Trigonal ScGa4AlN6 from first principles

ScGa4AlN6 was derived from InGa4AlN6 (P3m1; itself made from GaN by substitution) by replacing In by Sc.

How was it computed?
The geometry is from PBE (VASP, 520 eV cutoff) under symmetry constraints. Single-point runs followed with r2SCAN+rVV10 (VASP). Values from the machine-learned potential PET-OMAD-S follow a separate relaxation.

Computing times, on virtual CPUs of a shared server
Method | k-points | One run
PBE (VASP) | 12×12×2 | 4.3 min on 1 CPU
r2SCAN+rVV10 (VASP) | 12×12×2 | 9.8 min on 2 CPUs
PET-OMAD-S | n/a | under 1 s on 1 CPU
One run is the wall time to compute the 12-atom cell from scratch, at fixed geometry with those k-points, plus any analysis of its bands, orbitals and charges, which differs between methods.

Where are the atoms?
The crystal is trigonal (P3m1). Its primitive cell in extended XYZ format, in Å:
12
Lattice="3.2478 0 0 -1.6239 2.8127 0 0 0 15.8351" pbc="T T T"
N 0 0 4.522
N 1.624 0.938 1.903
N 0 0 10.034
N 1.624 0.938 7.112
N 0 0 15.278
N 1.624 0.938 12.664
Al 1.624 0.938 15.828
Ga 0 0 2.54
Ga 1.624 0.938 5.149
Ga 1.624 0.938 10.68
Ga 0 0 13.29
Sc 0 0 7.888

Sc has 4 N at 2.03 to 2.15 Å; Al has 4 N at 1.91 to 1.95 Å; Ga has 4 N at 1.96 to 1.99 Å.

What does the calculation predict?
Band gap (eV): PBE gives 2.19, r2SCAN+rVV10 gives 2.57
Formation energy (eV/atom): PBE gives −0.779, PET-OMAD-S gives −0.915
Volume per atom (Å³): PBE gives 12.05, PET-OMAD-S gives 11.68
Bulk modulus (GPa): PET-OMAD-S gives 173
Harmonic-mean electron mass (m_e): PBE gives 0.211
Harmonic-mean hole mass (m_e): PBE gives 0.67

In PBE the gap is nearly direct; the valence edge is mainly N p; the conduction edge is mainly N s and Ga s.

What is known of its stability?
At 0 K, PET-OMAD-S finds no imaginary vibration in a supercell of 48 atoms.